Crystal record: In8O8STe3 (P4/mmm)

This crystal was modelled from Lu8O8STe3 (P4/mmm; itself made from La8O8SeTe3 by substitution) by replacing Lu by Y, then replacing Y by In.

Method
We optimised the atoms and lattice with plane-wave PBEsol in VASP, keeping the symmetry. For comparison we relaxed it with the machine-learned potential MACE-MPA-0.

Computing times, on virtual CPUs of a shared server
Method | k-points | One run
PBEsol (VASP) | 8×8×1 | 2.2 min on 12 CPUs
r2SCAN (VASP) | 8×8×1 | 16 min on 16 CPUs
MACE-MPA-0 | n/a | 1.3 s on 1 CPU
One run is the wall time to compute the 20-atom cell from scratch, at fixed geometry with those k-points, plus any analysis of its bands, orbitals and charges, which differs between methods.

A machine-learned potential finds that this structure, once disturbed, distorts and gains at least 197 meV per atom. The density of states is a broadened average over interpolated bands, and can be 20% or more from the value at the Fermi level itself. The formation energy's elemental references include the S8 molecule.

Properties
Property | PBEsol | MACE-MPA-0
Formation energy (eV/atom) | −0.964 | −1.028
Volume per atom (Å³) | 16.89 | 17.48
Density of states within 0.4 eV of E_F (states/eV per atom) | 0.19 | n/a
Highest phonon at Γ (cm⁻¹) | n/a | 543

It has no band gap in PBEsol, and the states at the Fermi level are mainly Te p.

Stability
At 0 K, local-orbital PBEsol in the program CP2K finds it unstable, with imaginary vibration at the zone centre (down to 116i cm⁻¹).

Structure
The crystal is tetragonal (P4/mmm). Its primitive cell in POSCAR format:
In8O8STe3
1.0
3.8179 0 0
0 3.8179 0
0 0 23.1685
O S Te In
8 1 3 8
Direct
0.5 0 0.1148
0 0.5 0.3722
0.5 0 0.6278
0 0.5 0.8852
0 0.5 0.1148
0.5 0 0.3722
0 0.5 0.6278
0.5 0 0.8852
0 0 0
0.5 0.5 0.2442
0 0 0.5
0.5 0.5 0.7558
0.5 0.5 0.0676
0 0 0.3265
0.5 0.5 0.5826
0 0 0.843
0 0 0.157
0.5 0.5 0.4174
0 0 0.6735
0.5 0.5 0.9324